Sr2Pd3CuZn4 (P-4m2)

The starting structure is a calculated one from the Alexandria database (agm004529054).

We optimised the atoms and lattice with plane-wave r2SCAN in our DFT code, keeping the symmetry. For comparison we relaxed it with PBEsol (our DFT code), the machine-learned potential PET-MAD-S 1.6 and the hybrid HSE06 (our DFT code).

Computing times, on virtual CPUs of a shared Intel Xeon server
Method | k-points | One run
r2SCAN (our DFT code) | 7×7×3 | 1.8 min on 1 CPU
r2SCAN (VASP) | 7×7×3 | not given
PBEsol (our DFT code) | 7×7×3 | 78 s on 1 CPU
r2SCAN+D3(BJ)-ATM (our DFT code) | 7×7×3 | 46 s on 1 CPU
HSE06 (our DFT code) | 7×7×3 | 95 s on 6 CPUs
PET-MAD-S 1.6 | n/a | under 1 s on 1 CPU
One run is the wall time to compute the 10-atom cell from scratch, at fixed geometry with those k-points, plus any analysis of its bands, orbitals and charges, which differs between methods.

HSE06 tends to make a metal's bands too wide and its moments too large, so a GGA is often nearer to measurement. The density of states is a broadened average over interpolated bands, and can be 20% or more from the value at the Fermi level itself.

Tetragonal, P-4m2 (No. 115), with a = 4.327 Å, c = 10.393 Å
Cu 1b (1/2, 1/2, 0)
Zn 1c (1/2, 1/2, 1/2), 1d (0, 0, 1/2), 2g (1/2, 0, 0.1232)
Sr 2g (0, 1/2, 0.2456)
Pd 1a (0, 0, 0), 2g (1/2, 0, 0.3688)

Property | Method and value
Formation energy (eV/atom) | r2SCAN gives −0.472, PBEsol gives −0.419, PET-MAD-S 1.6 gives −0.499, HSE06 gives −0.519
Bulk modulus (GPa) | PBEsol gives 78, PET-MAD-S 1.6 gives 71
Density of states within 0.4 eV of E_F (states/eV per atom) | r2SCAN gives 0.35, PBEsol gives 0.38, HSE06 gives 0.31

At 0 K, PBEsol finds no imaginary vibration at the zone centre.